Relaxed structures: PbO

Sheets with different numbers of (010) layers were taken from layered PbO, stacked as in the bulk. Each sheet stands free in vacuum, and its atoms and in-plane lattice relaxed.

PbO (Pmn21), relaxed in PBE+D3(BJ) (Quantum ESPRESSO):
{"group": "Pmn2_1", "cell": {"a": 3.532, "b": 5.96, "c": 3.603}, "sites": [["O", "2a", 0, 0.8581, 0.6658], ["Pb", "2a", 0, 0.2321, 0.5842]]}

A sheet of PbO (Pmn21), 1 layer, relaxed in PBE+D3(BJ) (Quantum ESPRESSO):
4
Lattice="3.5384 0 0 0 3.6136 0 0 0 15.7664" pbc="T T F"
Pb 0 2.102 6.5
O 1.769 0.608 7.047
O 0 2.415 8.72
Pb 1.769 0.295 9.267

A sheet of PbO (Pmn21), 2 layers, relaxed in PBE+D3(BJ) (Quantum ESPRESSO):
8
Lattice="3.5349 0 0 0 3.6075 0 0 0 21.7159" pbc="T T F"
Pb 0 2.103 6.475
O 1.767 0.603 7.017
O 0 2.405 8.698
Pb 1.767 0.3 9.244
Pb 0 2.103 12.472
O 1.767 0.602 13.018
O 0 2.407 14.699
Pb 1.767 0.3 15.241

A sheet of PbO (Pmn21), 3 layers, relaxed in PBE+D3(BJ) (Quantum ESPRESSO):
12
Lattice="3.5333 0 0 0 3.6048 0 0 0 27.6654" pbc="T T F"
Pb 0 2.105 6.458
O 1.767 0.603 7
O 0 2.403 8.681
Pb 1.767 0.302 9.227
Pb 0 2.101 12.449
O 1.767 0.596 12.988
O 0 2.399 14.678
Pb 1.767 0.299 15.216
Pb 0 2.105 18.438
O 1.767 0.601 18.984
O 0 2.405 20.665
Pb 1.767 0.302 21.207

A sheet of PbO (Pmn21), 4 layers, relaxed in PBE+D3(BJ) (Quantum ESPRESSO):
16
Lattice="3.5332 0 0 0 3.6044 0 0 0 33.6149" pbc="T T F"
Pb 0 2.105 6.448
O 1.767 0.602 6.989
O 0 2.403 8.671
Pb 1.767 0.302 9.216
Pb 0 2.103 12.435
O 1.767 0.598 12.973
O 0 2.4 14.663
Pb 1.767 0.301 15.201
Pb 0 2.103 18.414
O 1.767 0.598 18.952
O 0 2.4 20.642
Pb 1.767 0.301 21.18
Pb 0 2.104 24.399
O 1.767 0.601 24.944
O 0 2.404 26.626
Pb 1.767 0.302 27.167
